Relaxed structures: InAlSb2

A uniaxial stress strained InAlSb2 along [11-20]. Positive strain is tensile. The atoms and the rest of the lattice relaxed, so that the only stress is the imposed one.

InAlSb2 (P3m1), -1% uniaxial strain along [11-20], relaxed in r2SCAN (VASP):
{"group": "Cm", "cell": {"a": 7.798, "b": 4.442, "c": 7.413, "beta": 90.01}, "sites": [["Al", "2a", 0.4996, 0.5, 0.4996], ["In", "2a", 0.3335, 0, 0.0034], ["Sb", "2a", 0.0019, 0, 0.861], ["Sb", "2a", 0.3316, 0, 0.3862]]}

InAlSb2 (P3m1), -1% uniaxial strain along [11-20], relaxed in PBEsol (VASP):
{"group": "Cm", "cell": {"a": 7.77, "b": 4.426, "c": 7.373, "beta": 90.0}, "sites": [["Al", "2a", 0.4996, 0.5, 0.499], ["In", "2a", 0.3335, 0, 0.0035], ["Sb", "2a", 0.002, 0, 0.8616], ["Sb", "2a", 0.3315, 0, 0.3861]]}

InAlSb2 (P3m1), -1% uniaxial strain along [11-20], relaxed in LDA (CP2K):
{"group": "Cm", "cell": {"a": 7.692, "b": 4.382, "c": 7.307, "beta": 90.0}, "sites": [["Al", "2a", 0.4996, 0.5, 0.4991], ["In", "2a", 0.3336, 0, 0.0036], ["Sb", "2a", 0.002, 0, 0.8611], ["Sb", "2a", 0.3316, 0, 0.3864]]}

InAlSb2 (P3m1), +1% uniaxial strain along [11-20], relaxed in r2SCAN (VASP):
{"group": "Cm", "cell": {"a": 7.744, "b": 4.532, "c": 7.391, "beta": 90.01}, "sites": [["Al", "2a", 0.4995, 0.5, 0.499], ["In", "2a", 0.167, 0.5, 0.0025], ["Sb", "2a", 0.0021, 0, 0.8619], ["Sb", "2a", 0.1648, 0.5, 0.3868]]}

InAlSb2 (P3m1), +1% uniaxial strain along [11-20], relaxed in PBEsol (VASP):
{"group": "Cm", "cell": {"a": 7.715, "b": 4.515, "c": 7.349, "beta": 90.0}, "sites": [["Al", "2a", 0.4995, 0.5, 0.5016], ["In", "2a", 0.167, 0.5, 0.9975], ["Sb", "2a", 0.0021, 0, 0.1375], ["Sb", "2a", 0.1648, 0.5, 0.6132]]}

InAlSb2 (P3m1), +1% uniaxial strain along [11-20], relaxed in LDA (CP2K):
{"group": "Cm", "cell": {"a": 7.639, "b": 4.47, "c": 7.284, "beta": 90.0}, "sites": [["Al", "2a", 0.4995, 0.5, 0.4986], ["In", "2a", 0.167, 0.5, 0.0026], ["Sb", "2a", 0.0021, 0, 0.862], ["Sb", "2a", 0.1648, 0.5, 0.387]]}

InAlSb2 (P3m1), +2% uniaxial strain along [11-20], relaxed in r2SCAN (VASP):
{"group": "Cm", "cell": {"a": 7.717, "b": 4.577, "c": 7.379, "beta": 90.02}, "sites": [["Al", "2a", 0.4989, 0.5, 0.4988], ["In", "2a", 0.1673, 0.5, 0.002], ["Sb", "2a", 0.0041, 0, 0.8623], ["Sb", "2a", 0.163, 0.5, 0.3871]]}

InAlSb2 (P3m1), +2% uniaxial strain along [11-20], relaxed in PBEsol (VASP):
{"group": "Cm", "cell": {"a": 7.687, "b": 4.56, "c": 7.336, "beta": 90.0}, "sites": [["Al", "2a", 0.4988, 0.5, 0.5019], ["In", "2a", 0.1675, 0.5, 0.998], ["Sb", "2a", 0.0044, 0, 0.1371], ["Sb", "2a", 0.1627, 0.5, 0.6129]]}

InAlSb2 (P3m1), +2% uniaxial strain along [11-20], relaxed in LDA (CP2K):
{"group": "Cm", "cell": {"a": 7.612, "b": 4.514, "c": 7.272, "beta": 90.0}, "sites": [["Al", "2a", 0.4989, 0.5, 0.4983], ["In", "2a", 0.1673, 0.5, 0.0022], ["Sb", "2a", 0.0042, 0, 0.8624], ["Sb", "2a", 0.1629, 0.5, 0.3874]]}

InAlSb2 (P3m1), +2% uniaxial strain along [11-20], other dimensions held, relaxed in r2SCAN (VASP):
{"group": "Cm", "cell": {"a": 7.772, "b": 4.577, "c": 7.402, "beta": 90.0}, "sites": [["Al", "2a", 0.4991, 0.5, 0.4989], ["In", "2a", 0.1672, 0.5, 0.0018], ["Sb", "2a", 0.0031, 0, 0.8624], ["Sb", "2a", 0.1639, 0.5, 0.3871]]}

InAlSb2 (P3m1), +2% uniaxial strain along [11-20], other dimensions held, relaxed in PBEsol (VASP):
{"group": "Cm", "cell": {"a": 7.743, "b": 4.56, "c": 7.361, "beta": 90.0}, "sites": [["Al", "2a", 0.499, 0.5, 0.4983], ["In", "2a", 0.1673, 0.5, 0.0018], ["Sb", "2a", 0.0032, 0, 0.8631], ["Sb", "2a", 0.1637, 0.5, 0.387]]}

InAlSb2 (P3m1), +2% uniaxial strain along [11-20], other dimensions held, relaxed in LDA (CP2K):
{"group": "Cm", "cell": {"a": 7.666, "b": 4.514, "c": 7.296, "beta": 90.0}, "sites": [["Al", "2a", 0.4992, 0.5, 0.4985], ["In", "2a", 0.1671, 0.5, 0.002], ["Sb", "2a", 0.003, 0, 0.8626], ["Sb", "2a", 0.164, 0.5, 0.3872]]}
